Crystal record: CoNi2O4 (Fd-3m)

The starting structure is Materials Project mp-754168.

Method
VASP relaxed the atoms and the lattice in PBE+U, with PBE PAW potentials (O, Co, Ni_pv), a 520 eV cutoff, Gaussian smearing of 0.05 eV, U = 3.32 eV on Co d, U = 6.2 eV on Ni d and 5×5×5 k-points along the computed cell's own vectors. r2SCAN was run once at that geometry, with no U, from the same starting spins. The spins are collinear and spin–orbit coupling is left out, so no moment has an orbital part. An atom's moment is the part within a sphere round it, so the atoms' moments needn't add up to the cell's. In a test, such moments on V to Ni lay typically 0.2 to 0.4 μB from measured ordered moments. In a test, a search of spin orders like the one below ended with antiparallel spins for three in four known antiferromagnets, and with parallel ones for seven in eight ferromagnets.

Computing times, on virtual CPUs of a shared Intel Xeon server
Method | k-points | Work | Runs | Total CPU time
PBE+U (VASP) | 5×5×5 | 1 cell of 14 atoms, relaxed | 24 | 5.5 h
r2SCAN (VASP) | 5×5×5 | 1 cell of 14 atoms, fixed geometry | 1 | 25 min
A total includes any relaxation, mostly from another method's geometry, and further runs for band edges, spin states, other properties or references, whose cells and meshes can differ.

In a metal, r2SCAN tends to overstate moments. The PBE+U formation energy is against the pure elements, each relaxed by the same method but with no U on Co or Ni. It includes the fitted corrections of Wang et al. (2021) that the Materials Project uses: −0.687 eV for each O, −1.638 eV for each Co and −2.541 eV for each Ni. In a test on known compounds, such values lay typically 0.05 eV per atom from measured enthalpies, and over 0.18 in one case of ten. It doesn't show whether the crystal is stable against other compounds.

Structure
The crystal is cubic (Fd-3m). Its 14-atom cell in extended XYZ format, in Å:
14
Lattice="0 4.1333 4.1333 4.1333 0 4.1333 4.1333 4.1333 0" pbc="T T T"
O 7.253 5.146 5.146
O 7.253 7.253 7.253
O 5.187 3.08 5.187
O 5.187 5.187 3.08
O 5.146 5.146 7.253
O 5.146 7.253 5.146
O 3.08 5.187 5.187
O 3.08 3.08 3.08
Co 6.2 6.2 6.2
Co 4.133 4.133 4.133
Ni 3.1 1.033 3.1
Ni 3.1 3.1 1.033
Ni 1.033 3.1 3.1
Ni 1.033 1.033 1.033

Spin moments in μB, in the same order of atoms:
PBE+U: 0.24 0.24 0.24 0.24 0.24 0.24 0.24 0.24 3.08 3.08 −1.62 −1.62 −1.62 −1.62
r2SCAN: 0.00 0.00 0.00 0.00 0.00 0.00 0.00 0.00 0.00 0.00 0.00 0.00 0.00 0.00

Results
Property | Method and value
Net spin moment of the 14-atom cell | PBE+U gives 2.00 μB, r2SCAN gives 0.01 μB
Formation energy | PBE+U gives −1.205 eV/atom
Volume | PBE+U gives 10.09 Å³ per atom

In PBE+U the state given has antiparallel spins that don't cancel, and no gap or one of under 0.1 eV. Its spins started with sizes of 0.6 μB on Co and 1 μB on Ni. The crystal was first relaxed from a start with parallel spins, and two other patterns of signs were then tried at that geometry. The lower lay 1315 meV per atom of Co or Ni below the first state, so it was relaxed in its turn and is the one given. The first had no atom with a moment of 0.1 μB or more, with a net moment of 0.01 μB for this cell. An order that wasn't tried may lie lower. The relaxation kept the symmetry of the atoms and their starting spins. Any distortions of under 0.02 Å were then averaged out. r2SCAN reached another spin state than PBE+U did.